Relaxed structures: Cd2HgS3

In Cd2HgS3, one Hg atom in 5 was replaced by Al, Cu or Au. All runs used one cell of 30 atoms, in which the atoms and the lattice relaxed.

Al substituting for Hg in Cd2HgS3 (I-4m2), 1 in 5, relaxed in PBEsol (VASP):
{"group": "I-4", "cell": {"a": 9.254, "c": 17.415}, "sites": [["Al", "2a", 0, 0, 0], ["Cd", "4e", 0, 0, 0.334], ["Cd", "8g", 0.0924, 0.7032, 0.833], ["Cd", "8g", 0.097, 0.7024, 0.1662], ["Hg", "8g", 0.1082, 0.7036, 0.5049], ["S", "2c", 0, 0.5, 0.25], ["S", "4f", 0, 0.5, 0.5844], ["S", "8g", 0.0906, 0.2074, 0.4152], ["S", "8g", 0.0914, 0.1784, 0.0771], ["S", "8g", 0.1054, 0.201, 0.7472]]}

Cu substituting for Hg in Cd2HgS3 (I-4m2), 1 in 5, spin-polarized, relaxed in PBEsol (VASP):
{"group": "I-4", "cell": {"a": 9.175, "c": 17.375}, "sites": [["Cd", "4e", 0, 0, 0.3342], ["Cd", "8g", 0.095, 0.7032, 0.1652], ["Cd", "8g", 0.0974, 0.7048, 0.835], ["Cu", "2a", 0, 0, 0], ["Hg", "8g", 0.1118, 0.6963, 0.4972], ["S", "2c", 0, 0.5, 0.25], ["S", "4f", 0, 0.5, 0.5832], ["S", "8g", 0.0902, 0.1783, 0.078], ["S", "8g", 0.0972, 0.2037, 0.4167], ["S", "8g", 0.103, 0.2012, 0.7483]]}

Au substituting for Hg in Cd2HgS3 (I-4m2), 1 in 5, relaxed in PBEsol (VASP):
{"group": "I-4", "cell": {"a": 9.257, "c": 17.357}, "sites": [["Au", "2a", 0, 0, 0], ["Cd", "4e", 0, 0, 0.3329], ["Cd", "8g", 0.0977, 0.7015, 0.1662], ["Cd", "8g", 0.1001, 0.7017, 0.8341], ["Hg", "8g", 0.1019, 0.6982, 0.4972], ["S", "2c", 0, 0.5, 0.25], ["S", "4f", 0, 0.5, 0.5839], ["S", "8g", 0.0967, 0.1927, 0.0817], ["S", "8g", 0.1005, 0.2004, 0.7498], ["S", "8g", 0.1016, 0.1999, 0.4157]]}

Au substituting for Hg in Cd2HgS3 (I-4m2), 1 in 5, relaxed in r2SCAN (VASP):
{"group": "I-4", "cell": {"a": 9.33, "c": 17.516}, "sites": [["Au", "2a", 0, 0, 0], ["Cd", "4e", 0, 0, 0.3331], ["Cd", "8g", 0.0983, 0.7014, 0.1663], ["Cd", "8g", 0.0996, 0.7014, 0.834], ["Hg", "8g", 0.1025, 0.6979, 0.497], ["S", "2c", 0, 0.5, 0.25], ["S", "4f", 0, 0.5, 0.5839], ["S", "8g", 0.0968, 0.1931, 0.0823], ["S", "8g", 0.1006, 0.2005, 0.7496], ["S", "8g", 0.1014, 0.1999, 0.4157]]}
